Relaxed structures: TiO2

In TiO2, one Ti atom in 8 was replaced by Mn, Ag or Pb. All runs used one cell of 24 atoms, in which the atoms and the lattice relaxed.

Mn substituting for Ti in TiO2 (Pbcn), 1 in 8, spin-polarized, relaxed in r2SCAN:
24
Lattice="-4.5329 0 -4.9038 4.5009 0 -4.8741 4.5169 -5.4726 0.0148" pbc="T T T"
Ti 2.23 -3.695 -8.548
Ti -0.019 -0.939 -8.524
O 3.48 -4.798 -7.682
O 3.258 -2.073 -7.736
O 1.194 -3.365 -6.942
O 1.006 -0.601 -6.904
Mn 4.497 -4.648 -6.096
Ti 2.306 -1.828 -6.074
O -1.234 -3.365 -5.281
O 3.305 -3.393 -5.298
O -1.046 -0.601 -5.318
O 3.466 -0.631 -5.246
O 1.022 -4.831 -4.499
O 5.514 -4.798 -4.51
O 1.222 -2.096 -4.493
O 5.736 -2.073 -4.457
Ti 2.246 -3.706 -3.659
Ti -0.021 -0.939 -3.698
O 3.471 -4.831 -2.82
O 3.271 -2.096 -2.826
O 1.027 -0.631 -2.073
O 1.188 -3.393 -2.021
Ti 4.513 -4.511 -1.207
Ti 2.187 -1.828 -1.244

Mn substituting for Ti in TiO2 (Pbcn), 1 in 8, spin-polarized, relaxed in PBEsol:
24
Lattice="-4.5245 0 -4.8895 4.4893 0 -4.8568 4.5069 -5.4553 0.0163" pbc="T T T"
Ti 2.223 -3.684 -8.52
Ti -0.021 -0.932 -8.496
O 3.474 -4.778 -7.653
O 3.248 -2.067 -7.713
O 1.19 -3.354 -6.916
O 1.003 -0.602 -6.879
Mn 4.485 -4.634 -6.075
Ti 2.296 -1.825 -6.057
O -1.234 -3.354 -5.267
O 3.298 -3.389 -5.285
O -1.047 -0.602 -5.304
O 3.456 -0.628 -5.226
O 1.017 -4.815 -4.482
O 5.496 -4.778 -4.497
O 1.22 -2.089 -4.476
O 5.722 -2.067 -4.437
Ti -0.023 -0.932 -3.687
Ti 2.24 -3.687 -3.647
O 3.463 -4.815 -2.812
O 3.26 -2.089 -2.817
O 1.024 -0.628 -2.067
O 1.182 -3.389 -2.009
Ti 4.503 -4.502 -1.202
Ti 2.184 -1.825 -1.237

Mn substituting for Ti in TiO2 (Pbcn), 1 in 8, spin-polarized, relaxed in r2SCAN+rVV10:
24
Lattice="-4.5228 0 -4.8951 4.4896 0 -4.8644 4.5062 -5.4592 0.0154" pbc="T T T"
Ti 2.224 -3.687 -8.532
Ti -0.021 -0.937 -8.509
O 3.47 -4.789 -7.666
O 3.252 -2.072 -7.721
O 1.188 -3.352 -6.929
O 1.006 -0.598 -6.892
Mn 4.486 -4.634 -6.084
Ti 2.297 -1.822 -6.065
O -1.23 -3.352 -5.271
O 3.301 -3.384 -5.287
O -1.047 -0.598 -5.308
O 3.454 -0.625 -5.233
O 1.021 -4.823 -4.491
O 5.501 -4.789 -4.502
O 1.217 -2.095 -4.485
O 5.719 -2.072 -4.448
Ti 2.241 -3.696 -3.652
Ti -0.02 -0.937 -3.69
O 3.46 -4.823 -2.813
O 3.264 -2.095 -2.819
O 1.027 -0.625 -2.071
O 1.18 -3.384 -2.017
Ti 4.502 -4.501 -1.205
Ti 2.184 -1.822 -1.239

Ag substituting for Ti in TiO2 (Pbcn), 1 in 8, spin-polarized, relaxed in r2SCAN:
24
Lattice="-4.5451 0 -4.9135 4.5786 0 -4.9448 4.5618 -5.5653 -0.0156" pbc="T T T"
Ti 0.043 -0.992 -8.668
Ti 2.31 -3.688 -8.634
O 3.536 -4.909 -7.863
O 3.351 -2.133 -7.784
O 1.123 -0.708 -7.069
O 1.264 -3.443 -7
Ag 4.583 -4.726 -6.177
Ti 2.336 -1.856 -6.098
O -1.222 -3.443 -5.323
O 3.297 -3.341 -5.272
O -1.081 -0.708 -5.254
O 3.538 -0.627 -5.343
O 5.815 -2.133 -4.57
O 1.057 -4.908 -4.543
O 5.63 -4.909 -4.491
O 1.233 -2.092 -4.544
Ti 2.293 -3.789 -3.705
Ti -0.001 -0.992 -3.655
O 3.53 -4.908 -2.866
O 3.354 -2.092 -2.866
O 1.29 -3.341 -2.137
O 1.049 -0.627 -2.067
Ti 2.251 -1.856 -1.311
Ti 4.566 -4.564 -1.248

Ag substituting for Ti in TiO2 (Pbcn), 1 in 8, spin-polarized, relaxed in PBEsol:
24
Lattice="-4.5318 0 -4.8971 4.5675 0 -4.9304 4.5496 -5.5453 -0.0167" pbc="T T T"
Ti 2.306 -3.679 -8.607
Ti 0.04 -0.989 -8.646
O 3.53 -4.893 -7.845
O 3.34 -2.124 -7.762
O 1.266 -3.429 -6.976
O 1.126 -0.703 -7.049
Ag 4.572 -4.714 -6.159
Ti 2.328 -1.855 -6.085
O -1.221 -3.429 -5.309
O 3.303 -3.323 -5.254
O 3.529 -0.619 -5.33
O -1.081 -0.703 -5.235
O 5.804 -2.124 -4.556
O 1.057 -4.891 -4.53
O 5.614 -4.893 -4.473
O 1.23 -2.087 -4.53
Ti 2.288 -3.774 -3.694
Ti 0.005 -0.989 -3.639
O 3.52 -4.891 -2.857
O 3.346 -2.087 -2.857
O 1.274 -3.323 -2.133
O 1.047 -0.619 -2.058
Ti 2.249 -1.855 -1.302
Ti 4.554 -4.552 -1.245

Ag substituting for Ti in TiO2 (Pbcn), 1 in 8, spin-polarized, relaxed in r2SCAN+rVV10:
24
Lattice="-4.5312 0 -4.9023 4.5677 0 -4.9364 4.5494 -5.548 -0.0171" pbc="T T T"
Ti 0.044 -0.988 -8.652
Ti 2.307 -3.675 -8.617
O 3.529 -4.897 -7.846
O 3.346 -2.131 -7.768
O 1.126 -0.702 -7.057
O 1.262 -3.427 -6.987
Ag 4.572 -4.712 -6.166
Ti 2.329 -1.85 -6.09
O -1.217 -3.427 -5.312
O 3.298 -3.328 -5.262
O 3.527 -0.619 -5.333
O -1.08 -0.702 -5.241
O 5.798 -2.131 -4.564
O 1.057 -4.897 -4.535
O 5.616 -4.897 -4.486
O 1.23 -2.091 -4.536
Ti 2.288 -3.774 -3.698
Ti 0.002 -0.988 -3.646
O 3.52 -4.897 -2.861
O 3.347 -2.091 -2.86
O 1.279 -3.328 -2.135
O 1.05 -0.619 -2.063
Ti 2.248 -1.85 -1.306
Ti 4.554 -4.552 -1.247

Pb substituting for Ti in TiO2 (Pbcn), 1 in 8, relaxed in r2SCAN:
24
Lattice="-4.5767 0 -4.9389 4.6239 0 -4.9828 4.6003 -5.5901 -0.0219" pbc="T T T"
Ti 0.021 -1.037 -8.79
Ti 2.341 -3.738 -8.692
O 3.529 -4.973 -7.996
O 3.402 -2.168 -7.809
O 1.121 -0.72 -7.142
O 1.288 -3.464 -7.033
Pb 4.63 -4.631 -6.223
Ti 2.291 -1.821 -6.184
O -1.229 -3.464 -5.369
O 3.57 -0.647 -5.42
O 3.292 -3.321 -5.286
O -1.062 -0.72 -5.26
O 1.065 -4.922 -4.566
O 5.858 -2.168 -4.637
O 1.238 -2.092 -4.576
O 5.731 -4.973 -4.45
Ti 2.318 -3.808 -3.732
Ti 0.038 -1.037 -3.612
O 3.571 -4.922 -2.897
O 3.398 -2.092 -2.887
O 1.344 -3.321 -2.177
O 1.066 -0.647 -2.043
Ti 4.606 -4.574 -1.262
Ti 2.344 -1.821 -1.279

Pb substituting for Ti in TiO2 (Pbcn), 1 in 8, relaxed in PBEsol:
24
Lattice="-4.5677 0 -4.9243 4.6189 0 -4.9718 4.5933 -5.5745 -0.0238" pbc="T T T"
Ti 0.019 -1.037 -8.775
Ti 2.341 -3.72 -8.671
O 3.526 -4.965 -7.988
O 3.398 -2.164 -7.788
O 1.122 -0.724 -7.136
O 1.291 -3.454 -7.015
Pb 4.625 -4.621 -6.209
Ti 2.288 -1.816 -6.171
O -1.228 -3.454 -5.355
O 3.566 -0.638 -5.414
O 3.289 -3.303 -5.271
O -1.058 -0.724 -5.235
O 1.063 -4.909 -4.555
O 5.853 -2.164 -4.63
O 1.241 -2.087 -4.566
O 5.725 -4.965 -4.429
Ti 2.316 -3.799 -3.723
Ti 0.045 -1.037 -3.595
O 3.568 -4.909 -2.891
O 3.391 -2.087 -2.88
O 1.343 -3.303 -2.175
O 1.066 -0.638 -2.032
Ti 4.6 -4.56 -1.261
Ti 2.344 -1.816 -1.274

Pb substituting for Ti in TiO2 (Pbcn), 1 in 8, relaxed in r2SCAN+rVV10:
24
Lattice="-4.5655 0 -4.9286 4.6153 0 -4.9749 4.5904 -5.5708 -0.0232" pbc="T T T"
Ti 0.021 -1.033 -8.775
Ti 2.339 -3.724 -8.677
O 3.522 -4.963 -7.982
O 3.398 -2.165 -7.793
O 1.121 -0.713 -7.133
O 1.287 -3.448 -7.022
Pb 4.622 -4.612 -6.213
Ti 2.286 -1.814 -6.176
O -1.225 -3.448 -5.358
O 3.561 -0.638 -5.413
O 3.291 -3.305 -5.275
O -1.059 -0.713 -5.246
O 1.064 -4.91 -4.559
O 5.845 -2.165 -4.632
O 1.235 -2.092 -4.57
O 5.721 -4.963 -4.444
Ti 2.314 -3.793 -3.725
Ti 0.041 -1.033 -3.604
O 3.564 -4.91 -2.892
O 3.393 -2.092 -2.881
O 1.336 -3.305 -2.176
O 1.067 -0.638 -2.038
Ti 4.597 -4.56 -1.261
Ti 2.342 -1.814 -1.275
